Magnetic moments of EuMnS2 (Pnma)

The starting structure is that of BaMnS2 (Pnma), with Ba replaced by Eu.

VASP relaxed the atoms and the lattice in PBE+U, with PBE PAW potentials (S, Mn_pv, Eu), a 520 eV cutoff, Gaussian smearing of 0.05 eV, U = 6 eV on Eu f and 3×6×2 k-points along the computed cell's own vectors. The spins are collinear and spin–orbit coupling is left out, so no moment has an orbital part. An atom's moment is the part within a sphere round it, so the atoms' moments needn't add up to the cell's. In a test, such moments on V to Ni lay typically 0.2 to 0.4 μB from measured ordered moments. In a test, a search of spin orders like the one below ended with antiparallel spins for three in four known antiferromagnets, and with parallel ones for seven in eight ferromagnets.

Computing times, on virtual CPUs of a shared Intel Xeon server
Method | k-points | Work | Runs | Total CPU time
PBE+U (VASP) | 3×6×2 | 1 cell of 16 atoms, relaxed | 11 | 27 h
A total includes any relaxation, mostly from another method's geometry, and further runs for band edges, spin states, other properties or references, whose cells and meshes can differ.

The PBE+U formation energy is against the pure elements, each relaxed by the same method. It includes the fitted corrections of Wang et al. (2021) that the Materials Project uses: −0.503 eV for each S. In a test on known compounds, such values lay typically 0.05 eV per atom from measured enthalpies, and over 0.18 in one case of ten. It doesn't show whether the crystal is stable against other compounds.

Net spin moment of the 16-atom cell: PBE+U gives 0.00 μB
Formation energy: PBE+U gives −1.591 eV/atom
Volume: PBE+U gives 22.92 Å³ per atom

In PBE+U the state given has antiparallel spins that cancel, and a gap at the computed k-points. Its spins started with sizes of 5 μB on Mn and 7 μB on Eu. The crystal was first relaxed from a start with parallel spins, and two other patterns of signs were then tried at that geometry. The lower lay 71 meV per atom of Eu or Mn below the first state, so it was relaxed in its turn and is the one given. The first had parallel spins, with a net moment of 48.00 μB for this cell. An order that wasn't tried may lie lower. The relaxation kept the symmetry of the atoms and their starting spins. Any distortions of under 0.02 Å were then averaged out.

The crystal is orthorhombic (Pnma). Its 16-atom cell in JSON:
{"lattice_angstrom": [[7.0141, 0.0, 0.0], [0.0, 3.9747, 0.0], [0.0, 0.0, 13.1524]], "species": ["S", "S", "S", "S", "S", "S", "S", "S", "Mn", "Mn", "Mn", "Mn", "Eu", "Eu", "Eu", "Eu"], "fractional": [[0.5557, 0.25, 0.7658], [0.4443, 0.75, 0.2342], [0.0557, 0.25, 0.7342], [0.9443, 0.75, 0.2658], [0.7701, 0.25, 0.0358], [0.7299, 0.75, 0.5358], [0.2701, 0.25, 0.4642], [0.2299, 0.75, 0.9642], [0.2175, 0.75, 0.3667], [0.7175, 0.75, 0.1333], [0.7825, 0.25, 0.6333], [0.2825, 0.25, 0.8667], [0.6695, 0.25, 0.3674], [0.3305, 0.75, 0.6326], [0.1695, 0.25, 0.1326], [0.8305, 0.75, 0.8674]]}

Spin moments in μB, in the same order of atoms:
PBE+U: −0.01 0.01 0.01 −0.01 −0.05 −0.05 0.05 0.05 4.01 −4.01 −4.01 4.01 6.71 −6.71 −6.71 6.71